Relaxed structures: Ga4As3Sb

In Ga4As3Sb, one As atom in 12 (site 1 of 2) was replaced by Si, S or Se. All runs used one cell of 32 atoms, in which the atoms and the lattice relaxed.

Ga4As3Sb (C2221), relaxed in r2SCAN:
{"group": "C222_1", "cell": {"a": 11.573, "b": 11.577, "c": 5.778}, "sites": [["As", "4a", 0.1214, 0, 0], ["As", "8c", 0.1254, 0.2456, 0.4991], ["Ga", "4b", 0, 0.1222, 0.75], ["Ga", "4b", 0, 0.3631, 0.25], ["Ga", "8c", 0.2441, 0.1288, 0.2333], ["Sb", "4a", 0.1278, 0.5, 0]]}

Ga4As3Sb (C2221), relaxed in PBEsol:
{"group": "C222_1", "cell": {"a": 11.548, "b": 11.553, "c": 5.766}, "sites": [["As", "4a", 0.1214, 0, 0], ["As", "8c", 0.1255, 0.2455, 0.4994], ["Ga", "4b", 0, 0.1222, 0.75], ["Ga", "4b", 0, 0.3629, 0.25], ["Ga", "8c", 0.2442, 0.1289, 0.2332], ["Sb", "4a", 0.1277, 0.5, 0]]}

Ga4As3Sb (C2221), relaxed in HSE06:
{"group": "C222_1", "cell": {"a": 11.6, "b": 11.604, "c": 5.792}, "sites": [["As", "4a", 0.1215, 0, 0], ["As", "8c", 0.1254, 0.2457, 0.4992], ["Ga", "4b", 0, 0.1223, 0.75], ["Ga", "4b", 0, 0.3633, 0.25], ["Ga", "8c", 0.2442, 0.1288, 0.2336], ["Sb", "4a", 0.1278, 0.5, 0]]}

Si substituting for As (site 1 of 2) in Ga4As3Sb (C2221), 1 in 12, relaxed in r2SCAN:
32
Lattice="5.7832 -5.7702 5.7747 5.7824 5.7734 5.7787 -5.7835 5.7741 5.779" pbc="T T T"
Ga 1.484 2.82 2.99
As 2.851 -1.447 4.332
As -0.002 1.394 4.332
As -2.959 4.321 4.331
As 2.931 4.326 4.337
Ga 4.246 -2.998 5.705
Ga -1.495 2.819 5.67
Ga 1.413 -0.004 5.778
Ga -4.377 5.772 5.781
Ga 1.633 5.806 5.817
Ga 4.292 2.961 5.882
Sb 5.774 -1.481 7.204
As 2.841 1.45 7.225
Sb 0.002 4.304 7.209
As 5.778 4.375 7.239
Ga 7.273 2.957 8.574
Ga 4.325 5.824 8.624
Ga 4.195 -0.007 8.667
Ga -1.579 5.779 8.669
Ga 1.495 2.83 8.769
As 0 1.418 10.112
Sb 5.788 1.46 10.117
As 2.957 4.331 10.111
Sb 0.007 7.27 10.105
Ga 1.587 5.776 11.549
Ga 4.295 2.955 11.657
As 2.837 1.452 13.001
Si 8.723 1.453 12.998
As 5.783 4.37 13.013
As 2.941 7.224 13.001
Ga 7.322 2.923 14.292
Ga 4.37 5.777 14.451

Si substituting for As (site 1 of 2) in Ga4As3Sb (C2221), 1 in 12, relaxed in PBEsol:
32
Lattice="5.7707 -5.7565 5.7622 5.7701 5.7596 5.766 -5.7714 5.7602 5.7667" pbc="T T T"
Ga 1.48 2.814 2.984
As 2.845 -1.444 4.325
As -0.002 1.389 4.323
As -2.956 4.31 4.323
As 2.925 4.315 4.326
Ga 4.235 -2.992 5.691
Ga -1.493 2.812 5.657
Ga 1.41 -0.004 5.766
Ga -4.368 5.758 5.769
Ga 1.632 5.792 5.805
Ga 4.283 2.954 5.869
Sb 5.76 -1.477 7.186
As 2.834 1.447 7.208
Sb 0.002 4.295 7.191
As 5.765 4.365 7.225
Ga 4.184 -0.008 8.648
Ga 7.258 2.948 8.555
Ga 4.316 5.809 8.607
Ga 1.492 2.825 8.749
Ga -1.576 5.765 8.65
As 0 1.416 10.09
Sb 5.776 1.454 10.096
As 2.953 4.32 10.087
Sb 0.008 7.254 10.082
Ga 1.584 5.762 11.524
Ga 4.286 2.946 11.632
As 2.83 1.449 12.972
Si 8.706 1.45 12.972
As 5.77 4.359 12.985
As 2.936 7.207 12.975
Ga 7.306 2.916 14.26
Ga 4.36 5.763 14.42

Si substituting for As (site 1 of 2) in Ga4As3Sb (C2221), 1 in 12, relaxed in HSE06:
32
Lattice="5.8047 -5.7907 5.8045 5.7812 5.7698 5.8073 -5.8044 5.7934 5.8071" pbc="T T T"
Ga 1.481 2.82 3.003
As 2.857 -1.454 4.356
As -0.002 1.396 4.359
As -2.973 4.335 4.361
As 2.932 4.324 4.358
Ga 4.256 -3.012 5.72
Ga -1.502 2.827 5.695
Ga 1.415 -0.007 5.808
Ga -4.397 5.79 5.811
Ga 4.295 2.956 5.91
Sb 5.783 -1.498 7.249
As 2.842 1.447 7.263
Sb -0.002 4.313 7.251
As 5.779 4.369 7.276
As -2.966 7.239 7.264
Si 2.932 7.227 7.272
Ga 7.278 2.946 8.611
Ga 4.199 -0.017 8.705
Ga -1.591 5.792 8.705
Ga 4.324 5.82 8.671
Ga 1.494 2.832 8.809
As -0.001 1.418 10.163
Sb 5.795 1.451 10.17
As 2.955 4.327 10.166
Sb -0.008 7.278 10.162
Ga 7.431 0.021 11.632
Ga 1.577 5.778 11.599
Ga 4.298 2.947 11.713
As 5.785 4.362 13.079
As 2.933 7.226 13.07
Ga 7.327 2.914 14.365
Ga 4.369 5.774 14.519

S substituting for As (site 1 of 2) in Ga4As3Sb (C2221), 1 in 12, relaxed in r2SCAN:
32
Lattice="5.7965 -5.8133 5.7902 5.7813 5.7985 5.7905 -5.798 5.8137 5.7921" pbc="T T T"
Ga 1.495 2.833 2.996
As 2.828 -1.464 4.339
As -0.012 1.42 4.335
As 2.955 4.353 4.353
Ga 4.294 -2.968 5.679
Ga -1.494 2.841 5.695
Ga 1.413 0.006 5.787
Ga 4.294 2.96 5.885
As 2.842 1.452 7.248
As 5.78 4.389 7.222
Sb 5.778 -1.502 7.254
Sb 0.008 4.332 7.251
As -2.956 7.266 7.25
Ga 7.277 2.965 8.573
Ga 4.208 0.004 8.693
Ga -1.599 5.805 8.688
Ga 4.383 5.762 8.703
Ga 1.482 2.822 8.79
As 2.858 -1.459 10.127
As -0.018 1.397 10.144
Sb 5.798 1.497 10.142
As 2.923 4.343 10.141
Sb -0.004 7.279 10.129
Ga 1.419 0.001 11.583
Ga 7.382 -0.007 11.569
Ga 1.572 5.799 11.586
Ga 4.286 2.967 11.683
S 8.736 1.441 13.008
As 5.784 4.392 13.016
As 2.936 7.258 13.023
Ga 7.26 2.99 14.393
Ga 4.364 5.799 14.468

S substituting for As (site 1 of 2) in Ga4As3Sb (C2221), 1 in 12, relaxed in PBEsol:
32
Lattice="5.7832 -5.7993 5.7786 5.7699 5.7853 5.7778 -5.7846 5.7986 5.7792" pbc="T T T"
Ga 1.494 2.828 2.991
As 2.82 -1.462 4.333
As -0.012 1.419 4.325
As 2.952 4.344 4.343
Ga 4.282 -2.964 5.674
Ga -1.489 2.836 5.683
Ga 1.409 0.005 5.773
Ga 4.285 2.952 5.872
Sb 5.766 -1.497 7.24
As 2.834 1.449 7.23
Sb 0.009 4.322 7.236
As 5.767 4.38 7.205
As -2.949 7.248 7.231
Ga 7.261 2.959 8.554
Ga 4.199 0.005 8.674
Ga -1.597 5.788 8.67
Ga 4.37 5.755 8.679
Ga 1.478 2.815 8.772
As 2.853 -1.458 10.105
As -0.018 1.392 10.123
Sb 5.786 1.494 10.12
As 2.917 4.333 10.116
Sb -0.003 7.258 10.107
Ga 7.37 -0.002 11.549
Ga 1.418 -0.002 11.556
Ga 1.571 5.784 11.562
Ga 4.277 2.96 11.657
S 8.717 1.44 12.988
As 5.775 4.378 12.987
As 2.932 7.241 12.997
Ga 7.251 2.973 14.358
Ga 4.358 5.783 14.436

S substituting for As (site 1 of 2) in Ga4As3Sb (C2221), 1 in 12, relaxed in HSE06:
32
Lattice="5.8073 -5.838 5.8176 5.7886 5.8049 5.8031 -5.8061 5.8236 5.8019" pbc="T T T"
Ga 1.496 2.836 3.002
As -0.014 1.416 4.345
As 2.838 -1.474 4.355
As 2.959 4.358 4.364
Ga 4.297 -2.987 5.704
Ga -1.496 2.843 5.711
Ga 1.417 -0.001 5.804
Ga 4.298 2.96 5.899
As 5.786 4.393 7.243
Sb 5.787 -1.521 7.28
As 2.85 1.446 7.272
Sb 0.012 4.333 7.269
As -2.958 7.276 7.266
Ga 7.287 2.962 8.598
Ga 4.219 -0.008 8.723
Ga -1.598 5.809 8.708
Ga 4.379 5.766 8.724
Ga 1.485 2.817 8.816
As 2.867 -1.477 10.163
As -0.018 1.386 10.176
Sb 5.809 1.489 10.175
As 2.93 4.34 10.17
Sb -0.001 7.287 10.152
Ga 1.425 -0.014 11.62
Ga 7.394 -0.021 11.608
Ga 1.572 5.797 11.616
Ga 4.291 2.96 11.718
S 8.753 1.425 13.046
As 5.796 4.383 13.054
As 2.941 7.26 13.055
Ga 7.276 2.976 14.436
Ga 4.366 5.792 14.507

Se substituting for As (site 1 of 2) in Ga4As3Sb (C2221), 1 in 12, relaxed in r2SCAN:
32
Lattice="5.8117 -5.8283 5.8061 5.7993 5.8157 5.806 -5.8137 5.8281 5.8079" pbc="T T T"
Ga 1.5 2.831 2.996
As 2.838 -1.453 4.336
As 0 1.422 4.36
As 2.966 4.349 4.35
Ga 4.35 -2.929 5.646
Ga -1.504 2.841 5.713
Ga 1.425 0.008 5.81
Ga 4.301 2.967 5.907
As 5.807 4.392 7.242
Sb 5.805 -1.494 7.273
As 2.851 1.456 7.267
Sb -0.004 4.329 7.271
As -2.963 7.284 7.268
Ga 7.306 2.969 8.595
Ga 4.214 0.006 8.711
Ga -1.601 5.828 8.704
Ga 1.496 2.828 8.807
Ga 4.44 5.736 8.772
As 2.866 -1.448 10.168
As -0.005 1.401 10.159
Sb 5.803 1.505 10.156
As 2.935 4.344 10.182
Sb -0.013 7.297 10.17
Ga 7.354 -0.057 11.549
Ga 1.423 0.008 11.622
Ga 1.584 5.819 11.619
Ga 4.3 2.969 11.723
Se 8.757 1.448 13.057
As 5.79 4.417 13.051
As 2.944 7.278 13.057
Ga 7.234 3.047 14.48
Ga 4.371 5.823 14.506

Se substituting for As (site 1 of 2) in Ga4As3Sb (C2221), 1 in 12, relaxed in PBEsol:
32
Lattice="5.7988 -5.8147 5.7945 5.7875 5.8022 5.7933 -5.8007 5.8135 5.7953" pbc="T T T"
Ga 1.498 2.827 2.991
As 2.83 -1.451 4.329
As 2.962 4.339 4.339
As 0 1.421 4.351
Ga 4.338 -2.924 5.639
Ga -1.5 2.835 5.701
Ga 1.421 0.007 5.796
Ga 4.292 2.959 5.894
As 2.844 1.453 7.249
As 5.795 4.382 7.224
As -2.956 7.267 7.25
Sb 5.793 -1.489 7.26
Sb -0.004 4.319 7.257
Ga 7.29 2.963 8.575
Ga 4.205 0.006 8.692
Ga 4.427 5.727 8.749
Ga -1.6 5.812 8.685
Ga 1.492 2.821 8.79
As 2.862 -1.446 10.148
As -0.005 1.396 10.138
Sb 5.79 1.502 10.134
Sb -0.013 7.276 10.148
As 2.928 4.333 10.157
Ga 7.341 -0.054 11.528
Ga 1.421 0.006 11.595
Ga 1.582 5.804 11.595
Ga 4.29 2.962 11.697
Se 8.738 1.445 13.034
As 5.78 4.405 13.021
As 2.939 7.261 13.032
Ga 7.223 3.033 14.446
Ga 4.363 5.807 14.474

Se substituting for As (site 1 of 2) in Ga4As3Sb (C2221), 1 in 12, relaxed in HSE06:
32
Lattice="5.8199 -5.8378 5.8199 5.8074 5.8376 5.8324 -5.8216 5.8502 5.8341" pbc="T T T"
Ga 1.504 2.841 3.01
As 2.842 -1.454 4.35
As -0.003 1.429 4.375
As 2.967 4.365 4.371
Ga 4.355 -2.933 5.665
Ga -1.505 2.855 5.737
Ga 1.433 0.014 5.828
Ga 4.308 2.982 5.93
Sb 5.811 -1.494 7.297
As 2.854 1.469 7.295
Sb -0.003 4.347 7.302
As 5.813 4.416 7.272
As -2.966 7.313 7.303
Ga 7.318 2.989 8.628
Ga 4.224 0.015 8.741
Ga -1.599 5.852 8.74
Ga 1.5 2.844 8.842
Ga 4.439 5.764 8.807
As 2.87 -1.441 10.202
As -0.007 1.414 10.197
Sb 5.81 1.522 10.193
As 2.936 4.367 10.222
Sb -0.014 7.33 10.211
Ga 7.364 -0.044 11.589
Ga 1.431 0.021 11.662
Ga 1.584 5.846 11.666
Ga 4.306 2.991 11.766
Se 8.765 1.467 13.1
As 5.8 4.442 13.101
As 2.945 7.312 13.109
Ga 7.251 3.071 14.533
Ga 4.376 5.852 14.561
